Relaxed structures: MgO

A uniaxial stress strained MgO along [111]. Positive strain is tensile. The atoms and the rest of the lattice relaxed, so that the only stress is the imposed one.

MgO (Fm-3m), -3% uniaxial strain along [111], relaxed in PBE (GPAW):
{"group": "R-3m", "cell": {"a": 3.023, "c": 7.146}, "sites": [["Mg", "3a", 0, 0, 0], ["O", "3b", 0, 0, 0.5]]}

MgO (Fm-3m), -1.5% uniaxial strain along [111], relaxed in PBE (GPAW):
{"group": "R-3m", "cell": {"a": 3.015, "c": 7.257}, "sites": [["Mg", "3a", 0, 0, 0], ["O", "3b", 0, 0, 0.5]]}

MgO (Fm-3m), +1.5% uniaxial strain along [111], relaxed in PBE (GPAW):
{"group": "R-3m", "cell": {"a": 3.002, "c": 7.478}, "sites": [["Mg", "3a", 0, 0, 0], ["O", "3b", 0, 0, 0.5]]}

MgO (Fm-3m), +3% uniaxial strain along [111], relaxed in PBE (GPAW):
{"group": "R-3m", "cell": {"a": 2.997, "c": 7.588}, "sites": [["Mg", "3a", 0, 0, 0], ["O", "3b", 0, 0, 0.5]]}

MgO (Fm-3m), +3% uniaxial strain along [111], other dimensions held, relaxed in PBE (GPAW):
{"group": "R-3m", "cell": {"a": 3.008, "c": 7.588}, "sites": [["Mg", "3a", 0, 0, 0], ["O", "3b", 0, 0, 0.5]]}
